Relaxed structures: Sn3GeSi2N8

Biaxial strain was applied to Sn3GeSi2N8 in the (100) plane. Positive strain is tensile. Indices refer to the conventional cell of the ordered crystal (Pm). The atoms and the rest of the lattice relaxed, so that the only stress is the imposed one.

Sn3GeSi2N8 (Pm), relaxed in r2SCAN (VASP):
{"group": "Pm", "cell": {"a": 8.131, "b": 3.173, "c": 8.343, "beta": 118.73}, "sites": [["Ge", "1a", 0.6122, 0, 0.7858], ["N", "1a", 0.3561, 0, 0.6767], ["N", "1a", 0.3598, 0, 0.3122], ["N", "1a", 0.6833, 0, 0.0363], ["N", "1a", 0.9895, 0, 0.6288], ["N", "1b", 0.2779, 0.5, 0.0053], ["N", "1b", 0.6434, 0.5, 0.2992], ["N", "1b", 0.698, 0.5, 0.7347], ["N", "1b", 0.99, 0.5, 0.2929], ["Si", "1b", 0.4083, 0.5, 0.2389], ["Si", "1b", 0.7486, 0.5, 0.1613], ["Sn", "1a", 0.1609, 0, 0.4049], ["Sn", "1a", 0.2508, 0, 0.8514], ["Sn", "1b", 0.8212, 0.5, 0.5718]]}

Sn3GeSi2N8 (Pm), -0.75% biaxial strain in the (100) plane, relaxed in r2SCAN (VASP):
{"group": "Pm", "cell": {"a": 8.142, "b": 3.151, "c": 8.28, "beta": 118.32}, "sites": [["Ge", "1a", 0.6099, 0, 0.7827], ["N", "1a", 0.3556, 0, 0.6766], ["N", "1a", 0.3621, 0, 0.3165], ["N", "1a", 0.6827, 0, 0.0345], ["N", "1a", 0.992, 0, 0.6287], ["N", "1b", 0.2776, 0.5, 0.0084], ["N", "1b", 0.6437, 0.5, 0.2992], ["N", "1b", 0.6967, 0.5, 0.732], ["N", "1b", 0.9885, 0.5, 0.2905], ["Si", "1b", 0.4103, 0.5, 0.2423], ["Si", "1b", 0.7483, 0.5, 0.1595], ["Sn", "1a", 0.1593, 0, 0.4052], ["Sn", "1a", 0.2507, 0, 0.8528], ["Sn", "1b", 0.8228, 0.5, 0.5711]]}

Sn3GeSi2N8 (Pm), -0.75% biaxial strain in the (100) plane, relaxed in PBEsol (VASP):
{"group": "Pm", "cell": {"a": 8.118, "b": 3.147, "c": 8.265, "beta": 118.22}, "sites": [["Ge", "1a", 0.6119, 0, 0.7807], ["N", "1a", 0.3576, 0, 0.6768], ["N", "1a", 0.3605, 0, 0.32], ["N", "1a", 0.6776, 0, 0.0316], ["N", "1a", 0.998, 0, 0.6247], ["N", "1b", 0.2732, 0.5, 0.0096], ["N", "1b", 0.6421, 0.5, 0.2995], ["N", "1b", 0.7029, 0.5, 0.7339], ["N", "1b", 0.9859, 0.5, 0.2865], ["Si", "1b", 0.4078, 0.5, 0.2453], ["Si", "1b", 0.7449, 0.5, 0.1572], ["Sn", "1a", 0.1549, 0, 0.4078], ["Sn", "1a", 0.2559, 0, 0.8563], ["Sn", "1b", 0.8266, 0.5, 0.5699]]}

Sn3GeSi2N8 (Pm), +0.75% biaxial strain in the (100) plane, relaxed in r2SCAN (VASP):
{"group": "Pm", "cell": {"a": 8.118, "b": 3.198, "c": 8.369, "beta": 118.72}, "sites": [["Ge", "1a", 0.826, 0, 0.2113], ["N", "1a", 0.0496, 0, 0.6923], ["N", "1a", 0.3576, 0, 0.3708], ["N", "1a", 0.6459, 0, 0.9619], ["N", "1a", 0.68, 0, 0.3233], ["N", "1b", 0.2761, 0.5, 0.9979], ["N", "1b", 0.3439, 0.5, 0.7009], ["N", "1b", 0.6962, 0.5, 0.7046], ["N", "1b", 0.962, 0.5, 0.2626], ["Si", "1b", 0.1708, 0.5, 0.7646], ["Si", "1b", 0.5859, 0.5, 0.8369], ["Sn", "1a", 0.4009, 0, 0.15], ["Sn", "1a", 0.7581, 0, 0.5955], ["Sn", "1b", 0.247, 0.5, 0.4274]]}

Sn3GeSi2N8 (Pm), +0.75% biaxial strain in the (100) plane, relaxed in PBEsol (VASP):
{"group": "Pm", "cell": {"a": 8.085, "b": 3.194, "c": 8.364, "beta": 118.69}, "sites": [["Ge", "1a", 0.8302, 0, 0.213], ["N", "1a", 0.0442, 0, 0.689], ["N", "1a", 0.3688, 0, 0.3757], ["N", "1a", 0.644, 0, 0.9647], ["N", "1a", 0.6816, 0, 0.3226], ["N", "1b", 0.2702, 0.5, 0.9967], ["N", "1b", 0.3419, 0.5, 0.7007], ["N", "1b", 0.6974, 0.5, 0.7084], ["N", "1b", 0.9669, 0.5, 0.2608], ["Si", "1b", 0.1648, 0.5, 0.7616], ["Si", "1b", 0.5847, 0.5, 0.8394], ["Sn", "1a", 0.4023, 0, 0.1463], ["Sn", "1a", 0.7504, 0, 0.5923], ["Sn", "1b", 0.2525, 0.5, 0.4288]]}

Sn3GeSi2N8 (Pm), +1.5% biaxial strain in the (100) plane, relaxed in r2SCAN (VASP):
{"group": "Pm", "cell": {"a": 8.104, "b": 3.222, "c": 8.342, "beta": 118.04}, "sites": [["Ge", "1a", 0.8255, 0, 0.208], ["N", "1a", 0.0514, 0, 0.6968], ["N", "1a", 0.3548, 0, 0.3708], ["N", "1a", 0.6446, 0, 0.9601], ["N", "1a", 0.6806, 0, 0.3232], ["N", "1b", 0.2792, 0.5, 0.0011], ["N", "1b", 0.3436, 0.5, 0.7009], ["N", "1b", 0.6955, 0.5, 0.7022], ["N", "1b", 0.9609, 0.5, 0.2596], ["Si", "1b", 0.1722, 0.5, 0.7683], ["Si", "1b", 0.5844, 0.5, 0.8351], ["Sn", "1a", 0.4025, 0, 0.1514], ["Sn", "1a", 0.76, 0, 0.5958], ["Sn", "1b", 0.2447, 0.5, 0.4267]]}

Sn3GeSi2N8 (Pm), +1.5% biaxial strain in the (100) plane, relaxed in PBEsol (VASP):
{"group": "Pm", "cell": {"a": 8.072, "b": 3.218, "c": 8.339, "beta": 118.02}, "sites": [["Ge", "1a", 0.8296, 0, 0.21], ["N", "1a", 0.0463, 0, 0.6934], ["N", "1a", 0.3657, 0, 0.3754], ["N", "1a", 0.6431, 0, 0.9629], ["N", "1a", 0.6819, 0, 0.3224], ["N", "1b", 0.2735, 0.5, 0.9997], ["N", "1b", 0.3417, 0.5, 0.7008], ["N", "1b", 0.6967, 0.5, 0.7059], ["N", "1b", 0.9656, 0.5, 0.2583], ["Si", "1b", 0.1663, 0.5, 0.7651], ["Si", "1b", 0.5834, 0.5, 0.8376], ["Sn", "1a", 0.4036, 0, 0.1476], ["Sn", "1a", 0.7527, 0, 0.5927], ["Sn", "1b", 0.25, 0.5, 0.428]]}

Sn3GeSi2N8 (Pm), +1.5% biaxial strain in the (100) plane, other dimensions held, relaxed in r2SCAN (VASP):
{"group": "Pm", "cell": {"a": 8.15, "b": 3.222, "c": 8.429, "beta": 118.6}, "sites": [["Ge", "1a", 0.8229, 0, 0.2098], ["N", "1a", 0.0532, 0, 0.6963], ["N", "1a", 0.3494, 0, 0.3676], ["N", "1a", 0.6486, 0, 0.9598], ["N", "1a", 0.6782, 0, 0.3232], ["N", "1b", 0.2819, 0.5, 0.9995], ["N", "1b", 0.3454, 0.5, 0.7008], ["N", "1b", 0.695, 0.5, 0.7004], ["N", "1b", 0.9587, 0.5, 0.264], ["Si", "1b", 0.1749, 0.5, 0.7677], ["Si", "1b", 0.5873, 0.5, 0.8351], ["Sn", "1a", 0.3993, 0, 0.1525], ["Sn", "1a", 0.7616, 0, 0.596], ["Sn", "1b", 0.2436, 0.5, 0.4273]]}

Sn3GeSi2N8 (Pm), +1.5% biaxial strain in the (100) plane, other dimensions held, relaxed in PBEsol (VASP):
{"group": "Pm", "cell": {"a": 8.128, "b": 3.218, "c": 8.423, "beta": 118.61}, "sites": [["Ge", "1a", 0.8269, 0, 0.2115], ["N", "1a", 0.0481, 0, 0.693], ["N", "1a", 0.3605, 0, 0.3725], ["N", "1a", 0.6468, 0, 0.9625], ["N", "1a", 0.6797, 0, 0.3225], ["N", "1b", 0.2763, 0.5, 0.9981], ["N", "1b", 0.3433, 0.5, 0.7006], ["N", "1b", 0.6958, 0.5, 0.7039], ["N", "1b", 0.9632, 0.5, 0.2627], ["Si", "1b", 0.1692, 0.5, 0.7645], ["Si", "1b", 0.5861, 0.5, 0.8374], ["Sn", "1a", 0.4006, 0, 0.1492], ["Sn", "1a", 0.7548, 0, 0.5934], ["Sn", "1b", 0.2487, 0.5, 0.4284]]}
